Cu2SnTe3 (Cm)

This crystal was built from Cu2SnTe3 (Imm2) by rearranging the Cu and Sn atoms into a pattern of space group Cm.

Method
r2SCAN: meta-GGA DFT (VASP), gave the structure
HSE06: hybrid DFT (VASP), at the r2SCAN geometry
PBEsol: plane-wave DFT (VASP), relaxed for itself

Computing times, on virtual CPUs of a shared Intel Xeon server
Method | k-points | One run
r2SCAN (VASP) | 5×6×6 | not given
r2SCAN (GPAW) | 5×6×6 | 9.3 min on 8 CPUs
PBEsol (VASP) | 5×6×6 | not given
HSE06 (VASP) | 6×6×6 | not given
One run is the wall time to compute the 12-atom cell from scratch, at fixed geometry with those k-points, plus any analysis of its bands, orbitals and charges, which differs between methods. HSE06 (VASP) takes its exact exchange from every second k-point along each axis.

HSE06 tends to make a metal's bands too wide and its moments too large, so a GGA is often nearer to measurement. The density of states is a broadened average over interpolated bands, and can be 20% or more from the value at the Fermi level itself.

Structure
{"space_group": "Cm (No. 8)", "abc_angstrom": [7.485, 12.979, 7.527], "angles": [90, 109.06, 90], "sites": [["Cu", "4b", 0.0028, 0.3374, 0.9754], ["Sn", "4b", 0.0121, 0.1674, 0.517], ["Cu", "2a", 0.9888, 0, 0.9761], ["Cu", "2a", 0.508, 0, 0.5122], ["Te", "2a", 0.6295, 0, 0.8696], ["Te", "2a", 0.1449, 0, 0.3438], ["Te", "4b", 0.1433, 0.1665, 0.9108], ["Te", "4b", 0.1088, 0.3471, 0.3434]]}

Properties
Formation energy (eV/atom): r2SCAN gives −0.135, PBEsol gives −0.065
Volume per atom (Å³): r2SCAN gives 28.80, PBEsol gives 28.05
Density of states within 0.4 eV of E_F (states/eV per atom): r2SCAN gives 0.35, HSE06 gives 0.24, PBEsol gives 0.37

It has no band gap in r2SCAN, and the states at the Fermi level are mainly Te p and Cu d. It has none in HSE06 either.

Experiment
A sample of this composition has been made, with a cell that fits F-43m (Alzahrani et al., 2020).

Stability
At 0 K, the machine-learned potential PET-OMat-S finds no imaginary vibration at the zone centre. In r2SCAN another ordering, of space group Cm, lies 46 meV/atom lower.